Relaxed structures: WMoSi2

One point defect at a time was put into WMoSi2: W-on-Si antisite (next to 2 Mo, 8 Si and 4 W); Mo vacancy; Mo-on-W antisite. The perfect cell has 32 atoms. Its lattice was held, and the atoms relaxed.

A neutral W-on-Si antisite (next to 2 Mo, 8 Si and 4 W) in WMoSi2 (P4mm), 32-atom cell, relaxed in r2SCAN:
{"group": "I4mm", "cell": {"a": 8.984, "c": 11.067}, "sites": [["Mo", "2a", 0, 0, 0.3959], ["Mo", "2a", 0, 0, 0.9046], ["Mo", "4b", 0, 0.5, 0.4002], ["Mo", "8c", 0.2498, 0.2498, 0.9], ["Si", "2a", 0, 0, 0.1374], ["Si", "4b", 0, 0.5, 0.1352], ["Si", "8c", 0.2487, 0.2487, 0.136], ["Si", "8d", 0, 0.2485, 0.012], ["Si", "8d", 0, 0.254, 0.5105], ["W", "2a", 0, 0, 0.6341], ["W", "8d", 0, 0.2506, 0.2497], ["W", "8d", 0, 0.253, 0.7517]]}

A neutral W-on-Si antisite (next to 2 Mo, 8 Si and 4 W) in WMoSi2 (P4mm), 32-atom cell, relaxed in PBEsol:
{"group": "I4mm", "cell": {"a": 8.935, "c": 11.093}, "sites": [["Mo", "2a", 0, 0, 0.3962], ["Mo", "2a", 0, 0, 0.9044], ["Mo", "4b", 0, 0.5, 0.4002], ["Mo", "8c", 0.2498, 0.2498, 0.9], ["Si", "2a", 0, 0, 0.1373], ["Si", "4b", 0, 0.5, 0.1352], ["Si", "8c", 0.2488, 0.2488, 0.1361], ["Si", "8d", 0, 0.2487, 0.0116], ["Si", "8d", 0, 0.2533, 0.5101], ["W", "2a", 0, 0, 0.6347], ["W", "8d", 0, 0.2506, 0.2498], ["W", "8d", 0, 0.2532, 0.752]]}

A neutral Mo vacancy in WMoSi2 (P4mm), 32-atom cell, relaxed in r2SCAN:
{"group": "I4mm", "cell": {"a": 8.984, "c": 11.067}, "sites": [["Mo", "2a", 0, 0, 0.8974], ["Mo", "4b", 0, 0.5, 0.3992], ["Mo", "8c", 0.2494, 0.2494, 0.8988], ["Si", "2a", 0, 0, 0.1398], ["Si", "2a", 0, 0, 0.6409], ["Si", "4b", 0, 0.5, 0.1355], ["Si", "8c", 0.2499, 0.2499, 0.6366], ["Si", "8d", 0, 0.2377, 0.5066], ["Si", "8d", 0, 0.2505, 0.014], ["W", "8d", 0, 0.2495, 0.7496], ["W", "8d", 0, 0.2508, 0.2531]]}

A neutral Mo vacancy in WMoSi2 (P4mm), 32-atom cell, relaxed in PBEsol:
{"group": "I4mm", "cell": {"a": 8.935, "c": 11.093}, "sites": [["Mo", "2a", 0, 0, 0.8976], ["Mo", "4b", 0, 0.5, 0.3995], ["Mo", "8c", 0.2488, 0.2488, 0.8989], ["Si", "2a", 0, 0, 0.1398], ["Si", "2a", 0, 0, 0.6414], ["Si", "4b", 0, 0.5, 0.1356], ["Si", "8c", 0.25, 0.25, 0.6368], ["Si", "8d", 0, 0.2359, 0.5053], ["Si", "8d", 0, 0.2507, 0.0138], ["W", "8d", 0, 0.2496, 0.75], ["W", "8d", 0, 0.2509, 0.2536]]}

A neutral Mo-on-W antisite in WMoSi2 (P4mm), 32-atom cell, relaxed in r2SCAN:
{"group": "I4mm", "cell": {"a": 8.984, "c": 11.067}, "sites": [["Mo", "2a", 0, 0, 0.4993], ["Mo", "8d", 0, 0.2499, 0.1492], ["Mo", "8d", 0, 0.2503, 0.6491], ["Si", "2a", 0, 0, 0.2616], ["Si", "2a", 0, 0, 0.7614], ["Si", "4b", 0, 0.5, 0.2618], ["Si", "8c", 0.2499, 0.2499, 0.7617], ["Si", "8d", 0, 0.2494, 0.3869], ["Si", "8d", 0, 0.2501, 0.8866], ["W", "2a", 0, 0, 0.0003], ["W", "4b", 0, 0.5, 0.0002], ["W", "8c", 0.2499, 0.2499, 0.0004]]}

A neutral Mo-on-W antisite in WMoSi2 (P4mm), 32-atom cell, relaxed in PBEsol:
{"group": "I4mm", "cell": {"a": 8.935, "c": 11.093}, "sites": [["Mo", "2a", 0, 0, 0.4993], ["Mo", "8d", 0, 0.2499, 0.1494], ["Mo", "8d", 0, 0.2502, 0.6492], ["Si", "2a", 0, 0, 0.2614], ["Si", "2a", 0, 0, 0.7609], ["Si", "4b", 0, 0.5, 0.2615], ["Si", "8c", 0.2499, 0.2499, 0.7614], ["Si", "8d", 0, 0.2493, 0.3871], ["Si", "8d", 0, 0.2501, 0.8866], ["W", "2a", 0, 0, 0.0004], ["W", "4b", 0, 0.5, 0.0002], ["W", "8c", 0.2498, 0.2498, 0.0006]]}
